Relaxed structures: GaAl3N2As2

In GaAl3N2As2, a fraction x of the Ga atoms was replaced by B. Every composition used one cell of 16 atoms with 2 of these sites, and the atoms and the lattice relaxed.

GaAl3N2As2 (P1), relaxed in r2SCAN (VASP):
16
Lattice="5.7028 3.0617 -1.7771 5.8086 -3.0753 1.7775 0.1055 -6.1359 -3.5527" pbc="T T T"
Al 5.86 -4.265 -3.552
As 2.455 -4.173 -3.55
N 7.829 -4.105 -3.551
As 4.914 -1.983 -3.557
Ga 5.94 -6.964 -1.779
Al 3.283 -5.467 -1.774
N 5.287 -5.083 -1.776
Al 8.348 -4.828 -1.775
As 8.158 -1.112 -1.774
N 2.021 -1.03 -1.775
Ga 5.834 -0.827 -1.78
N 5.181 1.054 -1.777
Al 5.86 -4.265 0.001
Al 8.986 -2.406 0.003
As 4.914 -1.983 -0.003
Al 2.54 -1.753 0.002

GaAl3N2As2 (P1), relaxed in PBEsol (VASP):
16
Lattice="5.689 3.0611 -1.7806 5.7836 -3.0548 1.7803 0.0947 -6.1162 -3.5613" pbc="T T T"
As 2.485 -4.165 -3.562
Al 5.806 -4.239 -3.561
N 7.768 -4.082 -3.562
As 4.875 -1.938 -3.56
Ga 5.939 -6.926 -1.78
Al 3.289 -5.494 -1.781
N 5.281 -5.05 -1.781
Al 8.263 -4.78 -1.781
As 8.174 -1.104 -1.781
N 1.985 -1.027 -1.781
Ga 5.844 -0.81 -1.78
N 5.186 1.066 -1.781
Al 5.806 -4.238 0
Al 8.978 -2.432 -0.001
As 4.874 -1.938 0.001
Al 2.48 -1.726 0

GaBAl6N4As4 (P1), relaxed in PBEsol (VASP):
16
Lattice="5.5834 3.0274 -1.7386 5.6451 -2.9551 1.7529 0.0529 -6.0024 -3.5256" pbc="T T T"
As 2.486 -4.074 -3.572
Al 5.638 -4.158 -3.469
N 7.59 -3.959 -3.496
As 4.897 -1.762 -3.316
Ga 5.783 -6.8 -1.778
Al 8.128 -4.646 -1.759
N 1.943 -1.014 -1.768
N 5.132 0.848 -1.761
Al 3.13 -5.325 -1.708
N 5.1 -4.937 -1.731
As 7.689 -0.999 -1.737
B 5.603 -0.651 -1.736
As 4.85 -1.788 -0.167
Al 8.756 -2.375 -0.079
Al 5.676 -4.161 -0.028
Al 2.46 -1.676 0.006

BAl3N2As2 (Cm), relaxed in PBEsol (VASP):
{"group": "Cm", "cell": {"a": 12.443, "b": 3.408, "c": 5.899, "beta": 116.96}, "sites": [["Al", "2a", 0.2248, 0, 0.6268], ["Al", "2a", 0.2756, 0.5, 0.0621], ["Al", "2a", 0.498, 0, 0.2011], ["As", "2a", 0.0593, 0.5, 0.8458], ["As", "2a", 0.3115, 0.5, 0.4871], ["B", "2a", 0.4999, 0.5, 0.6158], ["N", "2a", 0.0447, 0, 0.4051], ["N", "2a", 0.3263, 0, 0.9963]]}
